Relaxed structures: Ni3Sn2S2

Biaxial strain was applied to Ni3Sn2S2 in the (0001) plane. Positive strain is tensile. The atoms and the rest of the lattice relaxed, so that the only stress is the imposed one.

Ni3Sn2S2 (R-3m), -0.75% biaxial strain in the (0001) plane, relaxed in PBEsol (our DFT code):
{"group": "R-3m", "cell": {"a": 5.384, "c": 13.089}, "sites": [["Ni", "9e", 0, 0.5, 0], ["S", "6c", 0, 0, 0.2182], ["Sn", "3a", 0, 0, 0], ["Sn", "3b", 0, 0, 0.5]]}

Ni3Sn2S2 (R-3m), -0.75% biaxial strain in the (0001) plane, relaxed in r2SCAN (our DFT code):
{"group": "R-3m", "cell": {"a": 5.463, "c": 13.104}, "sites": [["Ni", "9e", 0, 0.5, 0], ["S", "6c", 0, 0, 0.2199], ["Sn", "3a", 0, 0, 0], ["Sn", "3b", 0, 0, 0.5]]}

Ni3Sn2S2 (R-3m), -0.75% biaxial strain in the (0001) plane, relaxed in LDA (CP2K):
{"group": "R-3m", "cell": {"a": 5.322, "c": 13.012}, "sites": [["Ni", "9e", 0, 0.5, 0], ["S", "6c", 0, 0, 0.2178], ["Sn", "3a", 0, 0, 0], ["Sn", "3b", 0, 0, 0.5]]}

Ni3Sn2S2 (R-3m), +0.75% biaxial strain in the (0001) plane, relaxed in PBEsol (our DFT code):
{"group": "R-3m", "cell": {"a": 5.465, "c": 12.962}, "sites": [["Ni", "9e", 0, 0.5, 0], ["S", "6c", 0, 0, 0.2194], ["Sn", "3a", 0, 0, 0], ["Sn", "3b", 0, 0, 0.5]]}

Ni3Sn2S2 (R-3m), +0.75% biaxial strain in the (0001) plane, relaxed in r2SCAN (our DFT code):
{"group": "R-3m", "cell": {"a": 5.546, "c": 12.977}, "sites": [["Ni", "9e", 0, 0.5, 0], ["S", "6c", 0, 0, 0.2211], ["Sn", "3a", 0, 0, 0], ["Sn", "3b", 0, 0, 0.5]]}

Ni3Sn2S2 (R-3m), +0.75% biaxial strain in the (0001) plane, relaxed in LDA (CP2K):
{"group": "R-3m", "cell": {"a": 5.402, "c": 12.876}, "sites": [["Ni", "9e", 0, 0.5, 0], ["S", "6c", 0, 0, 0.2189], ["Sn", "3a", 0, 0, 0], ["Sn", "3b", 0, 0, 0.5]]}

Ni3Sn2S2 (R-3m), +1.5% biaxial strain in the (0001) plane, relaxed in PBEsol (our DFT code):
{"group": "R-3m", "cell": {"a": 5.506, "c": 12.902}, "sites": [["Ni", "9e", 0, 0.5, 0], ["S", "6c", 0, 0, 0.2201], ["Sn", "3a", 0, 0, 0], ["Sn", "3b", 0, 0, 0.5]]}

Ni3Sn2S2 (R-3m), +1.5% biaxial strain in the (0001) plane, relaxed in LDA (VASP):
{"group": "R-3m", "cell": {"a": 5.452, "c": 12.796}, "sites": [["Ni", "9e", 0, 0.5, 0], ["S", "6c", 0, 0, 0.2195], ["Sn", "3a", 0, 0, 0], ["Sn", "3b", 0, 0, 0.5]]}

Ni3Sn2S2 (R-3m), +1.5% biaxial strain in the (0001) plane, relaxed in r2SCAN (our DFT code):
{"group": "R-3m", "cell": {"a": 5.587, "c": 12.917}, "sites": [["Ni", "9e", 0, 0.5, 0], ["S", "6c", 0, 0, 0.2217], ["Sn", "3a", 0, 0, 0], ["Sn", "3b", 0, 0, 0.5]]}

Ni3Sn2S2 (R-3m), +1.5% biaxial strain in the (0001) plane, other dimensions held, relaxed in PBEsol (our DFT code):
{"group": "R-3m", "cell": {"a": 5.506, "c": 13.024}, "sites": [["Ni", "9e", 0, 0.5, 0], ["S", "6c", 0, 0, 0.2207], ["Sn", "3a", 0, 0, 0], ["Sn", "3b", 0, 0, 0.5]]}

Ni3Sn2S2 (R-3m), +1.5% biaxial strain in the (0001) plane, other dimensions held, relaxed in r2SCAN (our DFT code):
{"group": "R-3m", "cell": {"a": 5.587, "c": 13.039}, "sites": [["Ni", "9e", 0, 0.5, 0], ["S", "6c", 0, 0, 0.2223], ["Sn", "3a", 0, 0, 0], ["Sn", "3b", 0, 0, 0.5]]}

Ni3Sn2S2 (R-3m), +1.5% biaxial strain in the (0001) plane, other dimensions held, relaxed in LDA (CP2K):
{"group": "R-3m", "cell": {"a": 5.443, "c": 12.942}, "sites": [["Ni", "9e", 0, 0.5, 0], ["S", "6c", 0, 0, 0.2202], ["Sn", "3a", 0, 0, 0], ["Sn", "3b", 0, 0, 0.5]]}
